Relaxed structures: BiSbSeTe2

Biaxial strain was applied to a sheet of BiSbSeTe2 in its plane. Positive strain is tensile. Only the atoms relaxed in the strained cells.

A sheet of BiSbSeTe2, relaxed in PBE:
10
Lattice="4.2838 0 0 0 7.4406 0 0 0 20.1516" pbc="T T F"
Te 2.142 1.177 6.486
Te 0 5.012 6.473
Sb 0 7.41 8.18
Bi 2.142 3.724 8.281
Se 2.142 6.207 10.05
Se 0 2.471 10.102
Bi 0 4.954 11.871
Sb 2.142 1.269 11.972
Te 0 0.061 13.666
Te 2.142 3.667 13.678

A sheet of BiSbSeTe2, -1% biaxial strain in its plane, relaxed in PBE:
10
Lattice="4.2411 0 0 0 7.3663 0 0 0 20.1516" pbc="T T F"
Te 2.121 1.173 6.446
Te 0 4.954 6.44
Sb 0 7.339 8.159
Bi 2.121 3.684 8.266
Se 2.121 6.157 10.046
Se 0 2.434 10.106
Bi 0 4.908 11.885
Sb 2.121 1.253 11.993
Te 0 0.052 13.706
Te 2.121 3.638 13.712

A sheet of BiSbSeTe2, +1% biaxial strain in its plane, relaxed in PBE:
10
Lattice="4.3268 0 0 0 7.5151 0 0 0 20.1516" pbc="T T F"
Te 2.163 1.179 6.525
Te 0 5.07 6.506
Sb 0 7.478 8.199
Bi 2.163 3.766 8.297
Se 0 2.512 10.098
Se 2.163 6.253 10.054
Bi 0 5 11.855
Sb 2.163 1.287 11.952
Te 0 0.071 13.626
Te 2.163 3.695 13.645

A sheet of BiSbSeTe2, +2% biaxial strain in its plane, relaxed in PBE:
10
Lattice="4.3696 0 0 0 7.5896 0 0 0 20.1516" pbc="T T F"
Te 0 5.13 6.537
Te 2.185 1.178 6.564
Sb 0 7.544 8.215
Bi 2.185 3.808 8.314
Se 0 2.559 10.094
Se 2.185 6.293 10.057
Bi 0 5.044 11.838
Sb 2.185 1.308 11.937
Te 0 0.085 13.587
Te 2.185 3.722 13.614
